In3Sn3GaBi (Pmm2)

This crystal was built from In6GaBi (P4/mmm) by replacing 50% of the In by Sn in an ordered pattern.

How was it computed?
We optimised the atoms and lattice with plane-wave PBEsol in VASP, keeping the symmetry. We then ran GAM (VASP) on the result.

Computing times, on virtual CPUs of a shared Intel Xeon server
Method | k-points | One run
PBEsol (VASP) | 8×8×4 | 3.1 min on 2 CPUs
GAM (VASP) | 8×8×4 | 5.3 min on 2 CPUs
One run is the wall time to compute the 8-atom cell from scratch, at fixed geometry with those k-points, plus any analysis of its bands, orbitals and charges, which differs between methods.

The cell's proportions changed by 32% as it relaxed. Optical values are for the mean permittivity over polarisations, from direct transitions, broadened by 0.1 eV or more, and lack excitons, local fields and phonons. They have a k-mesh of their own (12×12×6), which can leave them a few per cent off. Free electrons have Gaussian fillings of 0.2 eV here, and an assumed damping of 0.1 eV. In tests on known metals, the reflectance of orange or red light was typically 5 points off, but up to 30 in coloured ones such as copper and gold. In tests on known crystals, the index and extinction at 193 nm were typically 0.1 off, and at times 0.6. GAM is a nonseparable gradient functional of the Minnesota family, made for molecules, including those with transition metals. The density of states is a broadened average over interpolated bands, and can be 20% or more from the value at the Fermi level itself.

What does the calculation predict?
Property | PBEsol | GAM
Formation energy (eV/atom) | 0.019 | n/a
Volume per atom (Å³) | 25.65 | n/a
Reflectance at 589 nm (%) | 85.3 | 88.8
Refractive index at 589 nm | 1.78 | 1.39
Extinction coefficient at 193 nm | 1.95 | 1.97
Density of states within 0.4 eV of E_F (states/eV per atom) | 0.48 | 0.49

It has no band gap in PBEsol. r2SCAN in the program VASP has no result, as it relaxes the crystal to another structure. The machine-learned potential MACE-MPA-0 has no result, as it relaxes the crystal to another structure.

Where are the atoms?
The crystal is orthorhombic (Pmm2). Its primitive cell in extended XYZ format, in Å:
8
Lattice="0 0 4.0854 -5.1045 0 0 0 -9.8393 0" pbc="T T T"
Ga -2.552 -0.128 2.043
In 0 -9.723 0
In 0 -4.78 0
In 0 -7.294 2.043
Sn -2.552 -2.374 0
Sn -2.552 -7.734 0
Sn 0 -2.262 2.043
Bi -2.552 -5.063 2.043